Relaxed structures from a DFT study of Se on O's site in Al2O3 (R-3c)

They can include metastable forms and reference structures, such as a clean host or a free molecule. Learned potentials proposed many of the starting structures, and made any amorphous part.

A periodic cell (Al32O47Se, charge +1, net moment 1 μB), relaxed in DD-RSH-CAM:
80
Lattice="-4.7595 -8.2436 0 -9.5189 0 0 -4.7595 -2.7479 -8.6638" pbc="T T T"
Al -14.246 -8.199 -8.435
Al -9.531 -8.203 -8.429
Al -11.897 -4.094 -8.408
Al -7.168 -4.107 -8.449
O -13.358 -9.584 -7.585
O -8.596 -9.554 -7.642
O -11.18 -8.337 -7.583
O -15.9 -8.21 -7.644
O -13.543 -6.709 -7.563
O -8.794 -6.713 -7.587
O -10.982 -5.461 -7.551
O -6.204 -5.43 -7.581
O -8.794 -4.218 -7.585
O -11.121 -2.564 -7.627
O -6.485 -2.607 -7.621
O -13.552 -4.16 -7.527
Al -4.913 -2.642 -6.854
Al -11.893 -6.858 -6.725
Al -7.141 -6.737 -6.744
Al -9.487 -2.741 -6.741
Al -16.432 -9.3 -6.414
Al -11.953 -9.583 -6.252
Al -9.51 -5.508 -6.265
Al -14.263 -5.459 -6.215
O -14.91 -9.668 -5.456
O -7.842 -8.064 -5.453
O -10.308 -9.72 -5.443
O -12.629 -8.13 -5.394
O -10.434 -6.883 -5.405
O -15.193 -6.847 -5.41
O -12.6 -5.668 -5.362
O -7.868 -5.602 -5.42
O -10.152 -4.064 -5.358
O -5.55 -4.012 -5.372
Se -12.607 -2.743 -5.407
O -8.061 -2.743 -5.407
Al -9.504 -8.271 -4.6
Al -14.27 -8.221 -4.55
Al -7.194 -4.147 -4.563
Al -11.672 -4.429 -4.401
Al -11.901 -6.992 -4.071
Al -7.134 -6.872 -4.09
Al -9.487 -2.744 -4.073
Al -4.913 -2.844 -3.961
O -6.223 -8.268 -3.264
O -8.783 -7.018 -3.251
O -4.033 -1.325 -3.289
O -10.963 -8.298 -3.235
O -13.552 -7.013 -3.228
O -11.142 -5.517 -3.169
O -6.422 -5.39 -3.233
O -3.837 -4.175 -3.173
O -8.599 -4.144 -3.229
O -11.119 -2.922 -3.187
O -6.484 -2.876 -3.193
O -8.795 -1.265 -3.229
Al -9.486 -5.53 -2.379
Al -4.773 -5.526 -2.386
Al -7.168 -1.378 -2.366
Al -2.377 -1.393 -2.406
Al -14.297 -8.251 -1.923
Al -9.53 -8.246 -1.922
Al -7.156 -4.119 -1.898
Al -11.915 -4.113 -1.843
O -12.635 -8.362 -1.084
O -7.88 -8.363 -1.106
O -10.238 -6.754 -1.079
O -5.505 -6.759 -1.09
O -12.832 -5.491 -1.075
O -8.069 -5.491 -1.075
O -10.237 -4.23 -1.072
O -5.504 -4.225 -1.062
O -3.116 -2.622 -1.068
O -10.452 -1.362 -1.072
O -5.691 -1.376 -1.08
O -7.882 -2.621 -1.045
Al -11.915 -6.869 -0.309
Al -7.155 -6.862 -0.254
Al -9.532 -2.737 -0.23
Al -4.777 -2.73 -0.228

A periodic cell (Al32O47Se), relaxed in DD-RSH-CAM:
80
Lattice="-4.7595 -8.2436 0 -9.5189 0 0 -4.7595 -2.7479 -8.6638" pbc="T T T"
Al -7.166 -4.112 -8.456
Al -14.253 -8.213 -8.44
Al -9.53 -8.207 -8.439
Al -11.908 -4.098 -8.409
O -8.604 -9.552 -7.681
O -11.104 -2.565 -7.668
O -13.351 -9.594 -7.592
O -11.18 -8.34 -7.595
O -15.904 -8.238 -7.629
O -13.547 -6.739 -7.571
O -8.8 -6.717 -7.592
O -10.989 -5.469 -7.556
O -6.226 -5.458 -7.598
O -13.598 -4.239 -7.64
O -8.797 -4.222 -7.591
O -6.46 -2.617 -7.622
Al -4.855 -2.689 -6.877
Al -9.496 -2.743 -6.75
Al -11.9 -6.871 -6.73
Al -7.147 -6.757 -6.745
Al -16.461 -9.337 -6.385
Al -11.933 -9.599 -6.255
Al -9.512 -5.509 -6.265
Al -14.267 -5.465 -6.237
O -14.906 -9.679 -5.462
O -7.852 -8.042 -5.456
O -10.32 -9.701 -5.436
O -12.63 -8.145 -5.404
O -15.195 -6.853 -5.417
O -10.435 -6.886 -5.414
O -12.61 -5.698 -5.375
O -7.87 -5.597 -5.427
O -10.148 -4.063 -5.368
O -5.561 -4.04 -5.394
Se -12.679 -2.749 -5.414
O -8.058 -2.748 -5.416
Al -9.507 -8.274 -4.594
Al -14.271 -8.229 -4.566
Al -7.174 -4.14 -4.576
Al -11.704 -4.402 -4.444
Al -11.907 -6.981 -4.086
Al -7.14 -6.867 -4.1
Al -9.498 -2.752 -4.081
Al -4.858 -2.804 -3.959
O -6.23 -8.268 -3.276
O -8.786 -6.995 -3.26
O -10.985 -8.279 -3.234
O -13.559 -7.019 -3.24
O -11.145 -5.499 -3.202
O -6.422 -5.395 -3.235
O -3.844 -4.186 -3.152
O -8.591 -4.143 -3.24
O -11.104 -2.925 -3.163
O -6.46 -2.875 -3.209
O -8.798 -1.27 -3.24
O -4.08 -1.253 -3.192
Al -9.494 -5.524 -2.391
Al -4.771 -5.531 -2.393
Al -7.166 -1.382 -2.376
Al -2.389 -1.395 -2.422
Al -14.302 -8.259 -1.936
Al -9.529 -8.252 -1.923
Al -11.916 -4.113 -1.868
Al -7.151 -4.126 -1.916
O -12.643 -8.369 -1.096
O -7.878 -8.353 -1.089
O -10.241 -6.751 -1.094
O -5.508 -6.762 -1.107
O -12.824 -5.495 -1.084
O -8.067 -5.496 -1.084
O -10.24 -4.241 -1.073
O -5.506 -4.231 -1.062
O -7.878 -2.639 -1.079
O -3.125 -2.625 -1.072
O -10.465 -1.366 -1.092
O -5.706 -1.381 -1.074
Al -11.917 -6.877 -0.301
Al -7.151 -6.865 -0.252
Al -9.528 -2.738 -0.245
Al -4.782 -2.731 -0.231

A periodic cell (Al32O47Se, charge +6), relaxed in HSE06:
80
Lattice="-4.7595 -8.2436 0 -9.5189 0 0 -4.7595 -2.7479 -8.6638" pbc="T T T"
Al -9.518 -5.457 -8.649
Al -14.253 -8.195 -8.418
Al -9.485 -8.151 -8.385
Al -11.897 -4.142 -8.365
Al -7.192 -4.088 -8.4
Al -4.761 -2.699 -8.318
O -6.432 -2.601 -7.674
O -13.364 -9.61 -7.619
O -8.571 -9.582 -7.607
O -11.151 -8.317 -7.644
O -15.922 -8.247 -7.639
O -13.53 -6.705 -7.591
O -6.212 -5.414 -7.603
O -13.547 -4.168 -7.594
O -8.787 -4.201 -7.551
O -11.188 -2.609 -7.586
O -8.773 -6.709 -7.534
O -10.965 -5.456 -7.544
Al -11.881 -6.86 -6.752
Al -7.105 -6.764 -6.737
Al -9.523 -2.722 -6.737
Al -11.939 -9.621 -6.362
Al -16.53 -9.418 -6.431
Al -14.229 -5.46 -6.311
Al -9.493 -5.462 -6.141
O -15.025 -9.713 -5.467
O -10.273 -9.597 -5.458
O -12.591 -8.12 -5.458
O -7.879 -8.171 -5.423
O -15.19 -6.811 -5.449
O -10.452 -6.826 -5.39
O -7.833 -5.585 -5.373
O -12.626 -5.532 -5.408
O -10.254 -3.982 -5.393
O -8.033 -2.728 -5.425
O -5.456 -3.908 -5.344
Se -4.429 -2.578 -5.139
Al -14.265 -8.22 -4.716
Al -9.51 -8.102 -4.559
Al -7.167 -4.078 -4.493
Al -11.735 -4.31 -4.425
Al -11.893 -6.933 -4.098
Al -7.1 -6.844 -4.091
Al -9.505 -2.731 -4.119
O -4.058 -1.607 -3.564
O -6.211 -8.259 -3.307
O -13.537 -6.999 -3.301
O -11.175 -2.877 -3.279
O -8.781 -1.257 -3.3
O -10.938 -8.27 -3.21
O -8.763 -7.046 -3.229
O -11.15 -5.461 -3.187
O -6.385 -5.385 -3.2
O -8.6 -4.107 -3.244
O -3.816 -4.144 -3.233
O -6.418 -2.867 -3.18
Al -4.727 -5.578 -2.441
Al -9.484 -5.483 -2.407
Al -4.789 -2.835 -2.405
Al -7.189 -1.381 -2.434
Al -2.278 -1.37 -2.427
Al -14.266 -8.253 -2.171
Al -11.845 -4.173 -1.873
Al -7.201 -4.121 -1.897
Al -9.561 -8.116 -1.844
O -7.88 -8.406 -1.175
O -3.219 -2.646 -1.205
O -5.545 -1.458 -1.212
O -10.252 -6.708 -1.058
O -12.856 -5.48 -1.087
O -8.07 -5.491 -1.099
O -10.224 -4.205 -1.095
O -5.437 -4.109 -1.14
O -7.839 -2.588 -1.064
O -12.723 -8.326 -1.011
O -5.431 -6.872 -1.025
O -10.377 -1.288 -1.041
Al -11.874 -6.802 -0.292
Al -7.189 -6.849 -0.295
Al -9.495 -2.775 -0.258

A periodic cell (Al32O47Se, charge +6), relaxed in DD-RSH-CAM:
80
Lattice="-4.7595 -8.2436 0 -9.5189 0 0 -4.7595 -2.7479 -8.6638" pbc="T T T"
Al -9.521 -5.444 -8.644
Al -14.255 -8.195 -8.418
Al -9.482 -8.142 -8.388
Al -11.912 -4.14 -8.358
Al -7.187 -4.078 -8.393
Al -4.76 -2.687 -8.323
O -6.431 -2.59 -7.686
O -13.356 -9.607 -7.622
O -8.565 -9.576 -7.629
O -11.154 -8.312 -7.649
O -15.919 -8.248 -7.633
O -13.533 -6.7 -7.594
O -6.211 -5.41 -7.597
O -13.561 -4.164 -7.604
O -8.784 -4.193 -7.553
O -11.191 -2.606 -7.582
O -8.772 -6.697 -7.535
O -10.967 -5.445 -7.546
Al -11.883 -6.853 -6.757
Al -7.103 -6.757 -6.735
Al -9.523 -2.715 -6.738
Al -11.939 -9.614 -6.367
Al -16.525 -9.412 -6.438
Al -14.228 -5.456 -6.311
Al -9.488 -5.453 -6.143
O -15.018 -9.71 -5.474
O -10.272 -9.578 -5.474
O -12.591 -8.111 -5.465
O -7.88 -8.171 -5.419
O -15.191 -6.811 -5.449
O -10.457 -6.811 -5.395
O -7.832 -5.585 -5.368
O -12.626 -5.531 -5.41
O -10.245 -3.982 -5.384
O -8.032 -2.727 -5.424
O -5.431 -3.879 -5.3
Se -4.434 -2.542 -5.144
Al -14.261 -8.22 -4.722
Al -9.519 -8.075 -4.576
Al -7.162 -4.077 -4.481
Al -11.728 -4.318 -4.421
Al -11.896 -6.939 -4.1
Al -7.097 -6.847 -4.088
Al -9.502 -2.734 -4.116
O -4.103 -1.677 -3.594
O -6.209 -8.269 -3.304
O -13.54 -7.013 -3.303
O -11.174 -2.881 -3.279
O -8.78 -1.26 -3.297
O -10.937 -8.271 -3.216
O -8.768 -7.056 -3.234
O -11.146 -5.461 -3.193
O -6.383 -5.393 -3.196
O -3.797 -4.17 -3.2
O -8.594 -4.114 -3.241
O -6.429 -2.884 -3.159
Al -4.717 -5.588 -2.445
Al -9.486 -5.484 -2.405
Al -4.795 -2.866 -2.4
Al -7.186 -1.391 -2.431
Al -2.255 -1.381 -2.403
Al -14.266 -8.261 -2.172
Al -11.856 -4.18 -1.878
Al -7.201 -4.121 -1.892
Al -9.566 -8.116 -1.845
O -7.885 -8.411 -1.18
O -3.223 -2.641 -1.216
O -5.535 -1.466 -1.225
O -10.256 -6.709 -1.058
O -12.855 -5.485 -1.084
O -8.074 -5.492 -1.1
O -10.231 -4.21 -1.093
O -5.431 -4.107 -1.129
O -7.843 -2.589 -1.059
O -12.724 -8.334 -1.009
O -5.426 -6.876 -1.03
O -10.382 -1.292 -1.038
Al -11.881 -6.803 -0.293
Al -7.187 -6.849 -0.3
Al -9.498 -2.779 -0.256

A periodic cell (Al32O47Se, charge +3, atomic moments summing to 0.8 μB), relaxed in r2SCAN:
80
Lattice="-4.7595 -8.2436 0 -9.5189 0 0 -4.7595 -2.7479 -8.6638" pbc="T T T"
Al -14.279 -8.233 -8.455
Al -7.135 -4.113 -8.455
Al -9.526 -8.238 -8.415
Al -11.91 -4.111 -8.384
O -8.765 -4.227 -7.663
O -13.358 -9.582 -7.591
O -15.923 -8.293 -7.646
O -8.74 -6.756 -7.63
O -13.58 -6.739 -7.628
O -6.186 -5.442 -7.592
O -11.159 -2.61 -7.554
O -6.468 -2.615 -7.606
O -8.583 -9.622 -7.533
O -11.157 -8.351 -7.545
O -10.982 -5.469 -7.513
O -13.49 -4.148 -7.428
Al -11.957 -6.908 -6.791
Al -7.077 -6.822 -6.765
Al -9.456 -2.743 -6.804
Al -4.893 -2.703 -6.824
Al -16.552 -9.437 -6.401
Al -9.324 -5.517 -6.43
Al -14.29 -5.465 -6.254
Al -11.898 -9.598 -6.249
O -14.971 -9.73 -5.454
O -7.795 -5.606 -5.46
O -9.946 -4.047 -5.484
O -10.194 -9.726 -5.406
O -12.633 -8.185 -5.379
O -7.863 -8.114 -5.44
O -15.195 -6.87 -5.437
O -10.437 -6.718 -5.386
O -12.709 -5.802 -5.422
O -5.435 -3.943 -5.373
O -7.994 -2.724 -5.421
Al -11.247 -5.02 -4.952
Se -12.311 -2.99 -4.822
Al -14.332 -8.239 -4.567
Al -9.5 -8.201 -4.568
Al -7.147 -4.139 -4.57
Al -7.149 -6.854 -4.102
Al -9.398 -2.711 -4.136
Al -12.038 -7.065 -3.99
Al -4.975 -2.691 -3.927
O -11.234 -2.715 -3.365
O -6.256 -8.228 -3.257
O -8.812 -6.967 -3.271
O -6.451 -5.366 -3.252
O -8.643 -4.122 -3.255
O -10.995 -8.285 -3.232
O -13.63 -6.992 -3.213
O -11.22 -5.447 -3.24
O -6.546 -2.844 -3.191
O -8.824 -1.243 -3.233
O -4.076 -1.233 -3.224
O -3.993 -4.023 -3.077
Al -9.53 -5.502 -2.399
Al -4.848 -5.515 -2.373
Al -7.208 -1.364 -2.334
Al -2.436 -1.266 -2.349
Al -14.318 -8.233 -1.908
Al -9.558 -8.225 -1.91
Al -11.983 -4.147 -1.937
Al -7.195 -4.104 -1.897
O -10.303 -4.212 -1.164
O -12.663 -8.349 -1.062
O -7.9 -8.322 -1.086
O -5.523 -6.753 -1.057
O -10.271 -6.748 -1.089
O -12.866 -5.514 -1.089
O -8.096 -5.481 -1.085
O -3.098 -2.613 -1.113
O -10.46 -1.359 -1.086
O -5.718 -1.36 -1.07
O -5.544 -4.228 -1.046
O -7.911 -2.615 -1.032
Al -11.921 -6.87 -0.296
Al -9.567 -2.774 -0.278
Al -4.765 -2.73 -0.317
Al -7.173 -6.848 -0.246
